Relaxed structures: SnSiO4

In SnSiO4, every Sn atom was replaced by Ge or Zr. Each began in the structure of SnSiO4, and the atoms and the lattice relaxed within its symmetry.

GeSiO4 (Fmmm), unstable to distortion according to a learned potential, relaxed in PBE (VASP):
{"group": "Fmmm", "cell": {"a": 5.43, "b": 12.923, "c": 13.504}, "sites": [["Ge", "8i", 0, 0, 0.1721], ["O", "8d", 0.25, 0, 0.25], ["O", "8e", 0.25, 0.25, 0], ["O", "16m", 0, 0.1117, 0.1005], ["Si", "8h", 0, 0.1808, 0]]}

ZrSiO4 (Fmmm), unstable to distortion according to a learned potential, relaxed in PBE (VASP):
{"group": "Fmmm", "cell": {"a": 5.588, "b": 13.639, "c": 15.26}, "sites": [["O", "8d", 0.25, 0, 0.25], ["O", "8e", 0.25, 0.25, 0], ["O", "16m", 0, 0.1181, 0.0879], ["Si", "8h", 0, 0.1866, 0], ["Zr", "8i", 0, 0, 0.1624]]}

GeSiO4 (Fmmm), held on the lattice of SnSiO4, relaxed in PBE (VASP):
{"group": "Fmmm", "cell": {"a": 5.576, "b": 13.356, "c": 15.042}, "sites": [["Ge", "8i", 0, 0, 0.1708], ["O", "8d", 0.25, 0, 0.25], ["O", "8e", 0.25, 0.25, 0], ["O", "16m", 0, 0.1063, 0.0935], ["Si", "8h", 0, 0.1774, 0]]}
